Crystal record: KLiMnO2 (C2/m)

The starting structure is Materials Project mp-549671.

VASP relaxed the atoms and the lattice in PBE+U, with PBE PAW potentials (Li_sv, O, K_sv, Mn_pv), a 520 eV cutoff, Gaussian smearing of 0.05 eV, U = 3.9 eV on Mn d and 4×4×3 k-points along the computed cell's own vectors. r2SCAN was run once at that geometry, with no U, from the same starting spins. The spins are collinear and spin–orbit coupling is left out, so no moment has an orbital part. An atom's moment is the part within a sphere round it, so the atoms' moments needn't add up to the cell's. In a test, such moments on V to Ni lay typically 0.2 to 0.4 μB from measured ordered moments. In a test, a search of spin orders like the one below ended with antiparallel spins for three in four known antiferromagnets, and with parallel ones for seven in eight ferromagnets.

Computing times, on virtual CPUs of a shared server
Method | k-points | Work | Runs | Total CPU time
PBE+U (VASP) | 4×4×3 | 1 cell of 20 atoms, relaxed | 9 | 3.5 h
r2SCAN (VASP) | 4×4×3 | 1 cell of 20 atoms, fixed geometry | 1 | 43 min
A total includes any relaxation, mostly from another method's geometry, and further runs for band edges, spin states, other properties or references, whose cells and meshes can differ.

The PBE+U formation energy is against the pure elements, each relaxed by the same method but with no U on Mn. It includes the fitted corrections of Wang et al. (2021) that the Materials Project uses: −0.687 eV for each O and −1.668 eV for each Mn. In a test on known compounds, such values lay typically 0.05 eV per atom from measured enthalpies, and over 0.18 in one case of ten. It doesn't show whether the crystal is stable against other compounds.

Property | Method and value
Net spin moment of the 20-atom cell | PBE+U gives 0.00 μB, r2SCAN gives 0.00 μB
Formation energy | PBE+U gives −1.867 eV/atom
Volume | PBE+U gives 14.11 Å³ per atom

In PBE+U the state given has antiparallel spins that cancel, and a gap at the computed k-points. Its spins started with sizes of 5 μB on Mn. The cell was doubled to hold this order. The crystal was first relaxed from a start with parallel spins, and two other patterns of signs were then tried at that geometry. The lower lay 100 meV per atom of Mn below the first state, so it was relaxed in its turn and is the one given. The first had parallel spins, with a net moment of 20.00 μB for this cell. An order that wasn't tried may lie lower. The relaxation kept the symmetry of the atoms and their starting spins. Any distortions of under 0.02 Å were then averaged out.

The crystal is monoclinic (C2/m). Its 20-atom cell in fractional coordinates:
a, b, c = 5.877, 6.878, 7.615 Å; α, β, γ = 103.05°, 76.63°, 107.01°
Li 0.8787 0.8314 0.447
Li 0.1213 0.6686 0.553
Li 0.8787 0.3314 0.447
Li 0.1213 0.1686 0.553
O 0.7404 0.7334 0.1932
O 0.2596 0.7666 0.8068
O 0.2327 0.9185 0.4414
O 0.7673 0.5815 0.5586
O 0.7404 0.2334 0.1932
O 0.2596 0.2666 0.8068
O 0.2327 0.4185 0.4414
O 0.7673 0.0815 0.5586
K 0.812 0.9201 0.8684
K 0.188 0.5799 0.1316
K 0.812 0.4201 0.8684
K 0.188 0.0799 0.1316
Mn 0.4054 0.522 0.6825
Mn 0.5946 0.978 0.3175
Mn 0.4054 0.022 0.6825
Mn 0.5946 0.478 0.3175

Spin moments in μB, in the same order of atoms:
PBE+U: 0.00 0.00 0.00 0.00 0.00 0.00 −0.01 −0.01 0.00 0.00 0.01 0.01 0.00 0.00 0.00 0.00 4.46 4.46 −4.46 −4.46
r2SCAN: 0.00 0.00 0.00 0.00 0.00 0.00 −0.01 −0.01 0.00 0.00 0.01 0.01 0.00 0.00 0.00 0.00 4.30 4.30 −4.30 −4.30